Relaxed structures: ZrSnO4

Films of ZrSnO4 with (100) faces were cut to different thicknesses. Each has the bulk's composition, and bare surfaces. The in-plane lattice was held at the bulk's, and all atoms relaxed.

ZrSnO4 (I-4m2), relaxed in r2SCAN+D3(BJ)-ATM:
{"group": "I-4m2", "cell": {"a": 3.964, "c": 10.695}, "sites": [["O", "4e", 0, 0, 0.203], ["O", "4f", 0, 0.5, 0.054], ["Sn", "2c", 0, 0.5, 0.25], ["Zr", "2a", 0, 0, 0]]}

The (100) surface of ZrSnO4 (I-4m2), 4.0 Å film, relaxed in HSE06:
12
Lattice="3.9583 0 0 0 10.6959 0 0 0 14.9796" pbc="T T F"
O 0 1.032 5.803
O 1.979 3.316 6.557
O 1.979 6.975 6.554
Sn 0 2.757 6.765
O 0 4.669 7.445
Zr 1.979 5.318 7.52
O 1.979 10.017 7.535
Zr 0 10.666 7.46
Sn 1.979 8.105 8.214
O 0 1.627 8.426
O 0 8.663 8.422
O 1.979 6.38 9.177

The (100) surface of ZrSnO4 (I-4m2), 4.0 Å film, relaxed in PBEsol:
12
Lattice="3.9593 0 0 0 10.7739 0 0 0 14.9796" pbc="T T F"
O 0 1.035 5.813
O 1.98 7.018 6.506
O 1.98 3.346 6.584
Sn 0 2.767 6.8
O 0 4.71 7.446
Zr 1.98 5.366 7.5
O 1.98 10.097 7.534
Zr 0 10.753 7.48
Sn 1.98 8.154 8.179
O 0 8.732 8.396
O 0 1.631 8.474
O 1.98 6.421 9.167

The (100) surface of ZrSnO4 (I-4m2), 4.0 Å film, relaxed in r2SCAN:
12
Lattice="3.9693 0 0 0 10.7177 0 0 0 14.9796" pbc="T T F"
O 0 1.023 5.786
O 1.985 3.321 6.535
O 1.985 7.001 6.56
Sn 0 2.762 6.742
O 0 4.678 7.437
Zr 1.985 5.329 7.519
O 1.985 10.036 7.542
Zr 0 10.688 7.461
Sn 1.985 8.121 8.238
O 0 1.642 8.42
O 0 8.68 8.444
O 1.985 6.382 9.194

The (100) surface of ZrSnO4 (I-4m2), 4.0 Å film, relaxed in r2SCAN+D3(BJ)-ATM:
12
Lattice="3.9642 0 0 0 10.6946 0 0 0 14.9796" pbc="T T F"
O 0 1.02 5.773
O 1.982 3.32 6.521
O 1.982 6.986 6.572
Sn 0 2.758 6.729
Zr 0 10.663 7.449
O 0 4.663 7.45
Zr 1.982 5.315 7.531
O 1.982 10.01 7.529
Sn 1.982 8.105 8.251
O 0 1.639 8.407
O 0 8.667 8.459
O 1.982 6.368 9.207

The (100) surface of ZrSnO4 (I-4m2), 5.9 Å film, relaxed in HSE06:
18
Lattice="3.9583 0 0 0 10.6959 0 0 0 16.9593" pbc="T T F"
O 1.979 3.148 6.037
O 0 4.794 6.18
O 0 0.786 6.534
Sn 0 2.708 6.489
Zr 1.979 5.302 6.612
O 1.979 7.213 6.842
Zr 0 0.224 8.48
O 0 2.503 8.48
O 1.979 4.892 8.48
Sn 1.979 8.302 8.48
O 0 8.751 8.48
O 1.979 10.32 8.48
O 1.979 7.213 10.117
Zr 1.979 5.302 10.347
O 0 0.786 10.425
Sn 0 2.708 10.47
O 0 4.794 10.78
O 1.979 3.148 10.923

The (100) surface of ZrSnO4 (I-4m2), 5.9 Å film, relaxed in PBEsol:
18
Lattice="3.9593 0 0 0 10.7739 0 0 0 16.9593" pbc="T T F"
O 1.98 3.189 6
O 0 4.836 6.179
O 0 0.792 6.53
Sn 0 2.729 6.477
Zr 1.98 5.334 6.614
O 1.98 7.251 6.842
Zr 0 0.237 8.48
O 0 2.504 8.48
O 1.98 4.897 8.48
Sn 1.98 8.363 8.48
O 0 8.834 8.48
O 1.98 10.398 8.48
O 1.98 7.251 10.117
Zr 1.98 5.334 10.345
O 0 0.792 10.429
Sn 0 2.729 10.482
O 0 4.836 10.781
O 1.98 3.189 10.96

The (100) surface of ZrSnO4 (I-4m2), 5.9 Å film, relaxed in r2SCAN:
18
Lattice="3.9693 0 0 0 10.7177 0 0 0 16.9593" pbc="T T F"
O 1.985 3.151 6.03
O 0 4.806 6.172
O 0 0.782 6.525
Sn 0 2.712 6.481
Zr 1.985 5.315 6.605
O 1.985 7.235 6.831
Zr 0 0.227 8.48
O 0 2.511 8.48
O 1.985 4.897 8.48
Sn 1.985 8.32 8.48
O 0 8.763 8.48
O 1.985 10.343 8.48
O 1.985 7.235 10.128
O 0 0.782 10.434
Zr 1.985 5.315 10.354
Sn 0 2.712 10.478
O 0 4.806 10.787
O 1.985 3.151 10.929

The (100) surface of ZrSnO4 (I-4m2), 5.9 Å film, relaxed in r2SCAN+D3(BJ)-ATM:
18
Lattice="3.9642 0 0 0 10.6946 0 0 0 16.9593" pbc="T T F"
O 1.982 3.142 6.031
O 0 4.797 6.172
O 0 0.776 6.524
Sn 0 2.704 6.482
Zr 1.982 5.306 6.605
O 1.982 7.225 6.826
Zr 0 0.225 8.48
O 0 2.507 8.48
O 1.982 4.89 8.48
Sn 1.982 8.3 8.48
O 0 8.74 8.48
O 1.982 10.322 8.48
O 1.982 7.225 10.133
O 0 0.776 10.435
Zr 1.982 5.306 10.354
Sn 0 2.704 10.478
O 0 4.797 10.788
O 1.982 3.142 10.929

The (100) surface of ZrSnO4 (I-4m2), 7.9 Å film, relaxed in HSE06:
24
Lattice="3.9583 0 0 0 10.6959 0 0 0 18.9389" pbc="T T F"
O 1.979 3.206 6.276
O 0 0.807 6.389
O 0 4.793 6.48
O 1.979 7.295 6.517
Sn 0 2.729 6.627
Zr 1.979 5.396 6.78
O 1.979 10.101 8.244
Zr 0 10.694 8.202
Sn 1.979 8.026 8.393
O 0 8.513 8.371
O 0 2.23 8.564
O 1.979 5.733 8.678
O 0 0.385 10.261
O 1.979 7.578 10.375
Sn 0 2.678 10.546
O 1.979 3.165 10.568
O 0 4.753 10.695
Zr 1.979 5.346 10.737
Zr 0 0.048 12.159
Sn 1.979 8.077 12.312
O 0 1.947 12.422
O 1.979 6.155 12.55
O 1.979 10.141 12.459
O 0 8.554 12.663

The (100) surface of ZrSnO4 (I-4m2), 7.9 Å film, relaxed in PBEsol:
24
Lattice="3.9593 0 0 0 10.7739 0 0 0 18.9389" pbc="T T F"
O 1.98 3.259 6.237
O 0 0.819 6.363
O 0 4.835 6.516
O 1.98 7.335 6.509
Sn 0 2.753 6.611
Zr 1.98 5.43 6.809
Zr 0 0.001 8.18
O 1.98 10.171 8.211
Sn 1.98 8.081 8.393
O 0 8.59 8.369
O 0 2.22 8.555
O 1.98 5.762 8.708
O 0 0.375 10.231
O 1.98 7.607 10.384
Sn 0 2.694 10.546
O 1.98 3.204 10.57
O 0 4.784 10.728
Zr 1.98 5.388 10.759
Zr 0 0.044 12.129
Sn 1.98 8.14 12.328
O 0 1.948 12.43
O 1.98 10.222 12.423
O 1.98 6.206 12.575
O 0 8.646 12.702

The (100) surface of ZrSnO4 (I-4m2), 7.9 Å film, relaxed in r2SCAN:
24
Lattice="3.9693 0 0 0 10.7177 0 0 0 18.9389" pbc="T T F"
O 1.985 3.213 6.246
O 0 0.801 6.365
O 0 4.807 6.48
O 1.985 7.317 6.51
Sn 0 2.733 6.599
Zr 1.985 5.411 6.776
O 1.985 10.118 8.237
Zr 0 10.715 8.188
Sn 1.985 8.035 8.405
O 0 8.521 8.38
O 0 2.238 8.543
O 1.985 5.756 8.685
O 0 0.397 10.254
O 1.985 7.597 10.396
Sn 0 2.676 10.534
O 1.985 3.162 10.559
O 0 4.759 10.702
Zr 1.985 5.356 10.751
Zr 0 0.052 12.162
Sn 1.985 8.092 12.34
O 0 1.958 12.429
O 1.985 10.165 12.459
O 1.985 6.16 12.574
O 0 8.572 12.693

The (100) surface of ZrSnO4 (I-4m2), 7.9 Å film, relaxed in r2SCAN+D3(BJ)-ATM:
24
Lattice="3.9642 0 0 0 10.6946 0 0 0 18.9389" pbc="T T F"
O 1.982 3.205 6.243
O 0 0.794 6.363
O 0 4.798 6.48
O 1.982 7.307 6.51
Sn 0 2.725 6.596
Zr 1.982 5.402 6.776
O 1.982 10.097 8.243
Zr 0 10.692 8.19
Sn 1.982 8.015 8.41
O 0 8.5 8.387
O 0 2.234 8.539
O 1.982 5.748 8.685
O 0 0.4 10.254
O 1.982 7.581 10.4
Sn 0 2.668 10.529
O 1.982 3.152 10.552
O 0 4.749 10.696
Zr 1.982 5.344 10.749
Zr 0 0.055 12.163
Sn 1.982 8.072 12.343
O 0 1.96 12.428
O 1.982 10.145 12.459
O 1.982 6.141 12.576
O 0 8.553 12.696

The (100) surface of ZrSnO4 (I-4m2), 9.9 Å film, relaxed in HSE06:
30
Lattice="3.9583 0 0 0 10.6959 0 0 0 20.9186" pbc="T T F"
O 1.979 3.193 6.21
O 0 4.803 6.3
O 0 0.738 6.499
O 1.979 7.372 6.52
Sn 0 2.689 6.565
Zr 1.979 5.457 6.579
Zr 0 0.036 8.378
O 1.979 10.111 8.431
O 0 2.261 8.499
O 1.979 5.752 8.492
Sn 1.979 8.03 8.457
O 0 8.516 8.466
O 0 0.579 10.459
Sn 0 2.641 10.459
O 1.979 3.142 10.459
O 0 4.738 10.459
Zr 1.979 5.266 10.459
O 1.979 7.44 10.459
O 0 2.261 12.419
O 1.979 5.752 12.426
Zr 0 0.036 12.54
Sn 1.979 8.03 12.461
O 0 8.516 12.453
O 1.979 10.111 12.488
Zr 1.979 5.457 14.339
O 0 0.738 14.42
Sn 0 2.689 14.354
O 1.979 7.372 14.398
O 0 4.803 14.618
O 1.979 3.193 14.709

The (100) surface of ZrSnO4 (I-4m2), 9.9 Å film, relaxed in PBEsol:
30
Lattice="3.9593 0 0 0 10.7739 0 0 0 20.9186" pbc="T T F"
O 1.98 3.238 6.181
O 0 4.842 6.312
O 0 0.737 6.495
O 1.98 7.42 6.501
Sn 0 2.705 6.552
Zr 1.98 5.494 6.582
Zr 0 0.04 8.382
Sn 1.98 8.086 8.448
O 1.98 10.186 8.428
O 0 2.256 8.496
O 1.98 5.79 8.494
O 0 8.597 8.459
O 0 0.581 10.459
Sn 0 2.661 10.459
O 1.98 3.178 10.459
O 0 4.771 10.459
Zr 1.98 5.304 10.459
O 1.98 7.476 10.459
O 0 2.256 12.423
O 1.98 5.79 12.425
Zr 0 0.04 12.536
Sn 1.98 8.086 12.471
O 0 8.597 12.459
O 1.98 10.186 12.491
Zr 1.98 5.494 14.337
O 0 0.737 14.424
Sn 0 2.705 14.366
O 1.98 7.42 14.418
O 0 4.842 14.606
O 1.98 3.238 14.738

The (100) surface of ZrSnO4 (I-4m2), 9.9 Å film, relaxed in r2SCAN:
30
Lattice="3.9693 0 0 0 10.7177 0 0 0 20.9186" pbc="T T F"
O 1.985 3.198 6.199
O 0 4.815 6.288
O 0 0.733 6.486
O 1.985 7.397 6.501
Sn 0 2.694 6.551
Zr 1.985 5.472 6.562
Zr 0 0.034 8.375
O 1.985 10.13 8.429
O 0 2.27 8.493
O 1.985 5.769 8.485
Sn 1.985 8.042 8.452
O 0 8.525 8.459
O 0 0.578 10.459
Sn 0 2.647 10.459
O 1.985 3.143 10.459
O 0 4.749 10.459
Zr 1.985 5.278 10.459
O 1.985 7.458 10.459
O 0 2.27 12.425
O 1.985 5.769 12.434
Zr 0 0.034 12.544
Sn 1.985 8.042 12.467
O 0 8.525 12.46
O 1.985 10.13 12.489
O 0 0.733 14.433
Sn 0 2.694 14.367
Zr 1.985 5.472 14.357
O 1.985 7.397 14.418
O 0 4.815 14.631
O 1.985 3.198 14.719

The (100) surface of ZrSnO4 (I-4m2), 9.9 Å film, relaxed in r2SCAN+D3(BJ)-ATM:
30
Lattice="3.9642 0 0 0 10.6946 0 0 0 20.9186" pbc="T T F"
O 1.982 3.19 6.202
O 0 4.806 6.289
O 0 0.727 6.488
O 1.982 7.387 6.502
Sn 0 2.686 6.554
Zr 1.982 5.463 6.563
Zr 0 0.033 8.378
O 1.982 10.108 8.436
O 0 2.267 8.495
O 1.982 5.757 8.485
Sn 1.982 8.023 8.455
O 0 8.503 8.464
O 0 0.575 10.459
Sn 0 2.641 10.459
O 1.982 3.135 10.459
O 0 4.741 10.459
Zr 1.982 5.268 10.459
O 1.982 7.443 10.459
O 0 2.267 12.424
O 1.982 5.757 12.433
Zr 0 0.033 12.54
Sn 1.982 8.023 12.464
O 0 8.503 12.455
O 1.982 10.108 12.483
O 0 0.727 14.431
Sn 0 2.686 14.365
Zr 1.982 5.463 14.356
O 1.982 7.387 14.417
O 0 4.806 14.629
O 1.982 3.19 14.717
